Relaxed structures: Ta3PbS6

In Ta3PbS6, one Ta atom in 12 (site 1 of 2) was replaced by Nb or Sb. All runs used one cell of 40 atoms, in which the atoms and the lattice relaxed.

Ta3PbS6 (P63/mcm), relaxed in r2SCAN (our DFT code):
{"group": "P6_3/mcm", "cell": {"a": 5.806, "c": 14.95}, "sites": [["Pb", "2b", 0, 0, 0], ["S", "12k", 0, 0.3361, 0.1466], ["Ta", "2a", 0, 0, 0.25], ["Ta", "4c", "1/3", "2/3", 0.25]]}

Ta3PbS6 (P63/mcm), relaxed in PBEsol (our DFT code):
{"group": "P6_3/mcm", "cell": {"a": 5.741, "c": 14.849}, "sites": [["Pb", "2b", 0, 0, 0], ["S", "12k", 0, 0.3366, 0.1457], ["Ta", "2a", 0, 0, 0.25], ["Ta", "4c", "1/3", "2/3", 0.25]]}

Ta3PbS6 (P63/mcm), relaxed in GAM (VASP):
{"group": "P6_3/mcm", "cell": {"a": 5.774, "c": 15.212}, "sites": [["Pb", "2b", 0, 0, 0], ["S", "12k", 0, 0.3361, 0.1484], ["Ta", "2a", 0, 0, 0.25], ["Ta", "4c", "1/3", "2/3", 0.25]]}

Ta3PbS6 (P63/mcm), relaxed in r2SCAN+rVV10+SOC (our DFT code):
{"group": "P6_3/mcm", "cell": {"a": 5.778, "c": 14.863}, "sites": [["Pb", "2b", 0, 0, 0], ["S", "12k", 0, 0.337, 0.6457], ["Ta", "2a", 0, 0, 0.25], ["Ta", "4c", "1/3", "2/3", 0.25]]}

Nb substituting for Ta (site 1 of 2) in Ta3PbS6 (P63/mcm), 1 in 12, relaxed in r2SCAN (our DFT code):
{"group": "P-62m", "cell": {"a": 5.809, "c": 29.869}, "sites": [["Nb", "1a", 0, 0, 0], ["Pb", "2e", 0, 0, 0.1237], ["Pb", "2e", 0, 0, 0.3749], ["S", "6i", 0, 0.3361, 0.4483], ["S", "6i", 0, 0.339, 0.0519], ["S", "6i", 0, 0.6639, 0.3015], ["S", "6i", 0, 0.6642, 0.1981], ["Ta", "1b", 0, 0, 0.5], ["Ta", "2c", "1/3", "2/3", 0], ["Ta", "2d", "1/3", "2/3", 0.5], ["Ta", "2e", 0, 0, 0.2498], ["Ta", "4h", "1/3", "2/3", 0.2498]]}

Nb substituting for Ta (site 1 of 2) in Ta3PbS6 (P63/mcm), 1 in 12, relaxed in PBEsol (our DFT code):
{"group": "P-62m", "cell": {"a": 5.744, "c": 29.666}, "sites": [["Nb", "1a", 0, 0, 0], ["Pb", "2e", 0, 0, 0.124], ["Pb", "2e", 0, 0, 0.3749], ["S", "6i", 0, 0.3366, 0.4478], ["S", "6i", 0, 0.3387, 0.0522], ["S", "6i", 0, 0.6634, 0.302], ["S", "6i", 0, 0.6637, 0.1976], ["Ta", "1b", 0, 0, 0.5], ["Ta", "2c", "1/3", "2/3", 0], ["Ta", "2d", "1/3", "2/3", 0.5], ["Ta", "2e", 0, 0, 0.2498], ["Ta", "4h", "1/3", "2/3", 0.2498]]}

Nb substituting for Ta (site 1 of 2) in Ta3PbS6 (P63/mcm), 1 in 12, relaxed in GAM (VASP):
{"group": "P-62m", "cell": {"a": 5.779, "c": 30.39}, "sites": [["Nb", "1a", 0, 0, 0], ["Pb", "2e", 0, 0, 0.1236], ["Pb", "2e", 0, 0, 0.3749], ["S", "6i", 0, 0.3361, 0.4492], ["S", "6i", 0, 0.3389, 0.0509], ["S", "6i", 0, 0.6639, 0.3006], ["S", "6i", 0, 0.6642, 0.1991], ["Ta", "1b", 0, 0, 0.5], ["Ta", "2c", "1/3", "2/3", 0], ["Ta", "2d", "1/3", "2/3", 0.5], ["Ta", "2e", 0, 0, 0.2499], ["Ta", "4h", "1/3", "2/3", 0.2498]]}

Nb substituting for Ta (site 1 of 2) in Ta3PbS6 (P63/mcm), 1 in 12, relaxed in r2SCAN+rVV10+SOC (our DFT code):
{"group": "P-62m", "cell": {"a": 5.782, "c": 29.689}, "sites": [["Nb", "1a", 0, 0, 0], ["Pb", "2e", 0, 0, 0.1237], ["Pb", "2e", 0, 0, 0.3749], ["S", "6i", 0, 0.3369, 0.4478], ["S", "6i", 0, 0.3399, 0.0523], ["S", "6i", 0, 0.663, 0.3019], ["S", "6i", 0, 0.6635, 0.1976], ["Ta", "1b", 0, 0, 0.5], ["Ta", "2c", "1/3", "2/3", 0], ["Ta", "2d", "1/3", "2/3", 0.5], ["Ta", "2e", 0, 0, 0.2498], ["Ta", "4h", "1/3", "2/3", 0.2498]]}

Sb substituting for Ta (site 1 of 2) in Ta3PbS6 (P63/mcm), 1 in 12, relaxed in r2SCAN (our DFT code):
{"group": "P-62m", "cell": {"a": 5.867, "c": 29.602}, "sites": [["Pb", "2e", 0, 0, 0.1242], ["Pb", "2e", 0, 0, 0.3744], ["S", "6i", 0, 0.3359, 0.4482], ["S", "6i", 0, 0.3727, 0.0548], ["S", "6i", 0, 0.6641, 0.1969], ["S", "6i", 0, 0.6641, 0.3006], ["Sb", "1a", 0, 0, 0], ["Ta", "1b", 0, 0, 0.5], ["Ta", "2c", "1/3", "2/3", 0], ["Ta", "2d", "1/3", "2/3", 0.5], ["Ta", "2e", 0, 0, 0.2488], ["Ta", "4h", "1/3", "2/3", 0.2487]]}

Sb substituting for Ta (site 1 of 2) in Ta3PbS6 (P63/mcm), 1 in 12, relaxed in PBEsol (our DFT code):
{"group": "P-62m", "cell": {"a": 5.799, "c": 29.394}, "sites": [["Pb", "2e", 0, 0, 0.1235], ["Pb", "2e", 0, 0, 0.3744], ["S", "6i", 0, 0.3363, 0.4477], ["S", "6i", 0, 0.3734, 0.0555], ["S", "6i", 0, 0.6636, 0.301], ["S", "6i", 0, 0.664, 0.1965], ["Sb", "1a", 0, 0, 0], ["Ta", "1b", 0, 0, 0.5], ["Ta", "2c", "1/3", "2/3", 0], ["Ta", "2d", "1/3", "2/3", 0.5], ["Ta", "2e", 0, 0, 0.2489], ["Ta", "4h", "1/3", "2/3", 0.2487]]}

Sb substituting for Ta (site 1 of 2) in Ta3PbS6 (P63/mcm), 1 in 12, relaxed in GAM (VASP):
{"group": "P-62m", "cell": {"a": 5.842, "c": 30.219}, "sites": [["Pb", "2e", 0, 0, 0.1257], ["Pb", "2e", 0, 0, 0.3748], ["S", "6i", 0, 0.3358, 0.4493], ["S", "6i", 0, 0.3723, 0.0536], ["S", "6i", 0, 0.6641, 0.3003], ["S", "6i", 0, 0.6642, 0.199], ["Sb", "1a", 0, 0, 0], ["Ta", "1b", 0, 0, 0.5], ["Ta", "2c", "1/3", "2/3", 0], ["Ta", "2d", "1/3", "2/3", 0.5], ["Ta", "2e", 0, 0, 0.2497], ["Ta", "4h", "1/3", "2/3", 0.2496]]}

Sb substituting for Ta (site 1 of 2) in Ta3PbS6 (P63/mcm), 1 in 12, relaxed in r2SCAN+rVV10+SOC (our DFT code):
{"group": "P-62m", "cell": {"a": 5.838, "c": 29.404}, "sites": [["Pb", "2e", 0, 0, 0.1234], ["Pb", "2e", 0, 0, 0.3743], ["S", "6i", 0, 0.3368, 0.4477], ["S", "6i", 0, 0.3744, 0.0554], ["S", "6i", 0, 0.6631, 0.3009], ["S", "6i", 0, 0.6634, 0.1963], ["Sb", "1a", 0, 0, 0], ["Ta", "1b", 0, 0, 0.5], ["Ta", "2c", "1/3", "2/3", 0], ["Ta", "2d", "1/3", "2/3", 0.5], ["Ta", "2e", 0, 0, 0.2487], ["Ta", "4h", "1/3", "2/3", 0.2485]]}
